Relaxed structures: PtSSe

In PtSSe, one Pt atom in 8 was replaced by Ga or In. All runs used one cell of 24 atoms, in which the atoms and the lattice relaxed.

Ga substituting for Pt in PtSSe (P-3m1), 1 in 8, relaxed in r2SCAN+D3(BJ) (VASP):
{"group": "P3m1", "cell": {"a": 7.275, "c": 10.169}, "sites": [["Ga", "1a", 0, 0, 0.7741], ["Pt", "1a", 0, 0, 0.2339], ["Pt", "3d", 0.0002, 0.5001, 0.7652], ["Pt", "3d", 0.0004, 0.5002, 0.2338], ["S", "1b", "1/3", "2/3", 0.8807], ["S", "1c", "2/3", "1/3", 0.1167], ["S", "3d", 0.1669, 0.3338, 0.1169], ["S", "3d", 0.3423, 0.1712, 0.8864], ["Se", "1b", "1/3", "2/3", 0.3661], ["Se", "1c", "2/3", "1/3", 0.6359], ["Se", "3d", 0.169, 0.338, 0.631], ["Se", "3d", 0.3338, 0.1669, 0.3643]]}

Ga substituting for Pt in PtSSe (P-3m1), 1 in 8, relaxed in rev-vdW-DF2 (VASP):
{"group": "P3m1", "cell": {"a": 7.354, "c": 9.887}, "sites": [["Ga", "1a", 0, 0, 0.7758], ["Pt", "1a", 0, 0, 0.2365], ["Pt", "3d", 0.0002, 0.5001, 0.7616], ["Pt", "3d", 0.0003, 0.5002, 0.2366], ["S", "1b", "1/3", "2/3", 0.8812], ["S", "1c", "2/3", "1/3", 0.1157], ["S", "3d", 0.1671, 0.3343, 0.1161], ["S", "3d", 0.344, 0.172, 0.8875], ["Se", "1b", "1/3", "2/3", 0.3733], ["Se", "1c", "2/3", "1/3", 0.6282], ["Se", "3d", 0.1687, 0.3375, 0.6239], ["Se", "3d", 0.3338, 0.1669, 0.3707]]}

In substituting for Pt in PtSSe (P-3m1), 1 in 8, relaxed in r2SCAN+D3(BJ) (VASP):
{"group": "P3m1", "cell": {"a": 7.343, "c": 10.16}, "sites": [["In", "1a", 0, 0, 0.7774], ["Pt", "1a", 0, 0, 0.2351], ["Pt", "3d", 0.0006, 0.5003, 0.2353], ["Pt", "3d", 0.5001, 0.0002, 0.763], ["S", "1b", "1/3", "2/3", 0.8779], ["S", "1c", "2/3", "1/3", 0.1201], ["S", "3d", 0.1672, 0.3344, 0.1196], ["S", "3d", 0.3592, 0.1796, 0.8894], ["Se", "1b", "1/3", "2/3", 0.366], ["Se", "1c", "2/3", "1/3", 0.6347], ["Se", "3d", 0.175, 0.3501, 0.6252], ["Se", "3d", 0.3338, 0.1669, 0.3637]]}

In substituting for Pt in PtSSe (P-3m1), 1 in 8, relaxed in rev-vdW-DF2 (VASP):
{"group": "P3m1", "cell": {"a": 7.421, "c": 9.887}, "sites": [["In", "1a", 0, 0, 0.7796], ["Pt", "1a", 0, 0, 0.2373], ["Pt", "3d", 0.0005, 0.5002, 0.2377], ["Pt", "3d", 0.5001, 0.0003, 0.7598], ["S", "1b", "1/3", "2/3", 0.8788], ["S", "1c", "2/3", "1/3", 0.1187], ["S", "3d", 0.1674, 0.3349, 0.1187], ["S", "3d", 0.3609, 0.1804, 0.8906], ["Se", "1b", "1/3", "2/3", 0.3727], ["Se", "1c", "2/3", "1/3", 0.6273], ["Se", "3d", 0.1745, 0.3489, 0.6188], ["Se", "3d", 0.3338, 0.1669, 0.3696]]}
